Relaxed structures: Sr2Cu4ZnSi3

One point defect at a time was put into Sr2Cu4ZnSi3: Si vacancy (5-fold site); Cu interstitial; Sr interstitial. The perfect cell has 30 atoms. Its lattice was held, and the atoms relaxed.

Sr2Cu4ZnSi3 (P-4m2), relaxed in r2SCAN:
{"group": "P-4m2", "cell": {"a": 4.181, "c": 9.991}, "sites": [["Cu", "1a", 0, 0, 0], ["Cu", "1b", 0.5, 0.5, 0], ["Cu", "2g", 0, 0.5, 0.3701], ["Si", "1d", 0, 0, 0.5], ["Si", "2g", 0, 0.5, 0.1243], ["Sr", "2g", 0, 0.5, 0.7542], ["Zn", "1c", 0.5, 0.5, 0.5]]}

Sr2Cu4ZnSi3 (P-4m2), relaxed in PBEsol:
{"group": "P-4m2", "cell": {"a": 4.142, "c": 9.923}, "sites": [["Cu", "1a", 0, 0, 0], ["Cu", "1b", 0.5, 0.5, 0], ["Cu", "2g", 0, 0.5, 0.3688], ["Si", "1d", 0, 0, 0.5], ["Si", "2g", 0, 0.5, 0.1248], ["Sr", "2g", 0, 0.5, 0.7537], ["Zn", "1c", 0.5, 0.5, 0.5]]}

A neutral Si vacancy (5-fold site) in Sr2Cu4ZnSi3 (P-4m2), 30-atom cell, relaxed in r2SCAN:
29
Lattice="4.1806 4.1806 0 -4.1806 8.3611 0 0 0 9.9911" pbc="T T T"
Cu -0.047 4.517 0.144
Cu 1.769 6.307 0.139
Cu -1.769 10.415 0.139
Cu 0.047 12.205 0.144
Si 2.09 4.181 1.141
Si 2.094 8.347 1.244
Si -2.094 8.375 1.244
Sr 0 2.09 2.37
Sr -0.072 6.337 2.531
Sr 0.072 10.385 2.531
Cu 2.09 4.181 3.554
Cu -2.056 4.146 3.76
Cu -2.125 8.395 3.76
Si 0.064 4.291 4.966
Zn 1.932 6.162 4.972
Si 0 8.361 5.041
Zn -1.932 10.56 4.972
Si -0.064 12.431 4.966
Zn -2.09 6.271 5.051
Cu 0 2.09 5.745
Cu -0.036 6.307 6.344
Cu 0.036 10.415 6.344
Sr -1.978 4.077 7.536
Sr -2.202 8.465 7.536
Sr 2.09 4.181 7.65
Si -0.09 6.385 8.667
Si 0.09 10.338 8.667
Cu -2.09 6.271 9.987
Cu 0 8.361 9.989

A neutral Si vacancy (5-fold site) in Sr2Cu4ZnSi3 (P-4m2), 30-atom cell, relaxed in PBEsol:
29
Lattice="4.1421 4.1421 0 -4.1421 8.2842 0 0 0 9.9231" pbc="T T T"
Cu -2.071 6.213 0.005
Cu 0 8.284 0.007
Cu -0.04 4.426 0.127
Cu 1.799 6.245 0.121
Cu -1.799 10.324 0.121
Cu 0.04 12.143 0.127
Si 2.071 4.142 1.154
Si -2.069 8.293 1.252
Si 2.069 8.275 1.252
Sr 0 2.071 2.376
Sr -0.062 6.266 2.501
Sr 0.062 10.302 2.501
Cu 2.071 4.142 3.539
Cu -2.044 4.116 3.708
Cu -2.098 8.311 3.708
Si 0.051 4.249 4.93
Zn 1.922 6.129 4.934
Zn -1.922 10.44 4.934
Si -0.051 12.32 4.93
Zn -2.071 6.213 5.005
Si 0 8.284 4.999
Cu 0 2.071 5.766
Cu -0.038 6.248 6.307
Cu 0.038 10.32 6.307
Sr -1.964 4.042 7.485
Sr -2.178 8.384 7.485
Sr 2.071 4.142 7.58
Si -0.083 6.316 8.617
Si 0.083 10.252 8.617

A neutral Cu interstitial in Sr2Cu4ZnSi3 (P-4m2), 30-atom cell, relaxed in r2SCAN:
31
Lattice="4.1806 4.1806 0 -4.1806 8.3611 0 0 0 9.9911" pbc="T T T"
Cu 4.149 4.195 0.017
Cu 0.032 4.301 0.017
Si 2.09 4.248 1.228
Si -2.09 4.261 1.221
Si -2.091 8.415 1.221
Sr 0 2.158 2.39
Sr 0.002 6.347 2.433
Sr -0.002 10.51 2.433
Cu 2.09 4.248 3.61
Cu -2.076 4.234 3.674
Cu -2.105 8.442 3.674
Zn 2.028 2.192 4.931
Si 0.062 4.24 4.926
Si 4.119 4.256 4.926
Zn -2.09 6.338 4.939
Zn 2.152 6.304 4.931
Si 0 8.429 4.946
Cu 0.06 6.323 6.178
Cu -0.06 10.534 6.178
Cu 0 2.158 6.272
Cu 0 8.429 7.355
Sr 2.09 4.248 7.539
Sr -1.686 4.26 7.515
Sr -2.495 8.416 7.515
Si 0.047 6.428 8.699
Si -0.047 10.429 8.699
Si 0 2.158 8.827
Cu 0 8.429 9.939
Cu 2.117 2.149 9.984
Cu -2.09 6.338 9.951
Cu 2.064 6.347 9.984

A neutral Cu interstitial in Sr2Cu4ZnSi3 (P-4m2), 30-atom cell, relaxed in PBEsol:
31
Lattice="4.1421 4.1421 0 -4.1421 8.2842 0 0 0 9.9231" pbc="T T T"
Cu 4.108 4.15 0.016
Cu 0.035 4.268 0.016
Si -2.071 4.222 1.212
Si 2.071 4.209 1.234
Si -2.072 8.338 1.212
Sr 0 2.138 2.376
Sr 0.001 6.289 2.422
Sr -0.001 10.413 2.422
Cu -2.058 4.201 3.627
Cu 2.071 4.209 3.592
Cu -2.084 8.359 3.627
Zn 2.003 2.154 4.898
Si 0.052 4.192 4.89
Si 4.09 4.225 4.89
Zn -2.071 6.28 4.913
Zn 2.139 6.263 4.898
Si 0 8.351 4.9
Cu 0.062 6.253 6.145
Cu -0.062 10.449 6.145
Cu 0 2.138 6.258
Cu 0 8.351 7.301
Sr -1.669 4.22 7.466
Sr 2.071 4.209 7.475
Sr -2.473 8.34 7.466
Si 0.047 6.358 8.633
Si -0.047 10.344 8.633
Si 0 2.138 8.767
Cu 2.098 2.135 9.92
Cu -2.071 6.28 9.876
Cu 2.044 6.283 9.92
Cu 0 8.351 9.874

A neutral Sr interstitial in Sr2Cu4ZnSi3 (P-4m2), 30-atom cell, relaxed in r2SCAN:
31
Lattice="4.1806 4.1806 0 -4.1806 8.3611 0 0 0 9.9911" pbc="T T T"
Cu -0.032 4.197 0.014
Cu 2.125 6.192 0.004
Cu -0.057 0.14 0.11
Cu -0.255 8.193 0.069
Cu -2.158 10.276 0.14
Cu -1.791 6.215 0.202
Si 1.983 8.314 1.186
Si 2.059 4.091 1.266
Si -2.223 8.234 1.394
Sr -0.105 2.125 2.383
Sr 0.064 6.186 2.457
Sr -0.102 10.351 2.502
Cu 2.049 8.281 3.567
Cu 2.05 4.254 3.676
Cu -2.189 8.235 3.822
Zn 1.767 2.139 4.742
Zn -1.745 6.076 4.873
Si 0.031 8.189 4.912
Si -0.105 0.306 4.96
Si -0.045 4.165 5.019
Zn 2.119 6.333 5.047
Cu 0.121 10.585 5.17
Cu -0.003 2.157 6.424
Cu 0.055 6.318 6.401
Sr -1.212 9.743 7.282
Sr -2.672 7.52 7.489
Sr -2.063 4.128 7.639
Sr 2.026 4.34 7.571
Si 0.03 6.289 8.741
Si 0.089 2.086 8.755
Si 0.185 10.379 9.606

A neutral Sr interstitial in Sr2Cu4ZnSi3 (P-4m2), 30-atom cell, relaxed in PBEsol:
31
Lattice="4.1421 4.1421 0 -4.1421 8.2842 0 0 0 9.9231" pbc="T T T"
Cu -0.035 4.163 0.01
Cu 2.112 6.134 0
Cu -0.032 0.18 0.11
Cu -0.252 8.129 0.071
Cu -2.155 10.173 0.143
Cu -1.784 6.16 0.196
Si 2.052 4.049 1.242
Si 1.957 8.231 1.176
Si -2.2 8.157 1.413
Sr -0.099 2.118 2.379
Sr 0.06 6.125 2.435
Sr -0.095 10.252 2.494
Cu 2.037 8.188 3.53
Cu 2.037 4.221 3.615
Cu -2.168 8.159 3.811
Zn 1.776 2.132 4.721
Zn -1.74 6.004 4.836
Si -0.111 0.313 4.918
Si 0.038 8.105 4.877
Si -0.023 4.134 4.984
Zn 2.09 6.258 5.012
Cu 0.102 10.486 5.15
Cu -0.001 2.148 6.379
Cu 0.054 6.25 6.364
Sr -1.206 9.605 7.254
Sr -2.665 7.418 7.413
Sr 2.033 4.284 7.522
Sr 2.092 8.236 7.578
Si 0.081 2.094 8.686
Si 0.037 6.231 8.679
Si 0.15 10.329 9.557
